Relaxed structures: AuHO2

Sheets with different numbers of (010) layers were taken from layered AuHO2, stacked as in the bulk. Indices refer to the conventional cell of the ordered crystal (Pmn21). Each sheet stands free in vacuum, and its atoms and in-plane lattice relaxed.

AuHO2 (Pmn21), relaxed in rVV10:
{"group": "Pmn2_1", "cell": {"a": 3.11, "b": 6.707, "c": 4.578}, "sites": [["Au", "2a", 0, 0.2431, 0.2877], ["H", "2a", 0, 0.7392, 0.3282], ["O", "2a", 0, 0.66, 0.5271], ["O", "2a", 0, 0.8447, 0.0435]]}

A sheet of AuHO2 (Pmn21), 1 layer, relaxed in rVV10:
4
Lattice="4.5744 0 0 0 3.1037 0 0 0 14.239" pbc="T T F"
O 2.484 1.552 6.519
Au 1.317 0 7.089
H 3.784 1.552 7.203
O 0.129 1.552 7.723

A sheet of AuHO2 (Pmn21), 2 layers, relaxed in rVV10:
8
Lattice="4.5768 0 0 0 3.1075 0 0 0 17.6271" pbc="T T F"
O 2.586 1.554 6.521
H 3.491 1.554 7.045
Au 1.406 0 7.178
O 0.235 1.554 7.762
O 2.524 0 9.865
Au 3.694 1.554 10.449
H 1.203 0 10.582
O 0.297 0 11.106

A sheet of AuHO2 (Pmn21), 3 layers, relaxed in rVV10:
12
Lattice="4.5777 0 0 0 3.1083 0 0 0 20.9497" pbc="T T F"
O 2.44 1.554 6.518
H 3.347 1.554 7.043
Au 1.257 0 7.169
O 0.09 1.554 7.754
O 2.486 0 9.886
H 1.577 0 10.421
Au 3.682 1.554 10.535
O 0.274 0 11.128
O 2.55 1.554 13.221
Au 1.381 0 13.807
H 3.874 1.554 13.94
O 0.201 1.554 14.465

A sheet of AuHO2 (Pmn21), 5 layers, relaxed in rVV10:
20
Lattice="4.577 0 0 0 3.109 0 0 0 27.6604" pbc="T T F"
O 2.455 1.554 6.514
H 3.359 1.554 7.039
Au 1.275 0 7.173
O 0.106 1.554 7.759
O 2.379 0 9.851
Au 3.55 1.554 10.442
H 1.079 0 10.555
O 0.169 0 11.091
O 2.58 1.554 13.213
Au 1.41 0 13.802
H 3.88 1.554 13.913
O 0.215 1.554 14.446
O 2.502 0 16.603
H 1.591 0 17.134
Au 3.695 1.554 17.253
O 0.289 0 17.842
O 2.564 1.554 19.936
Au 1.395 0 20.522
H 3.887 1.554 20.655
O 0.215 1.554 21.18
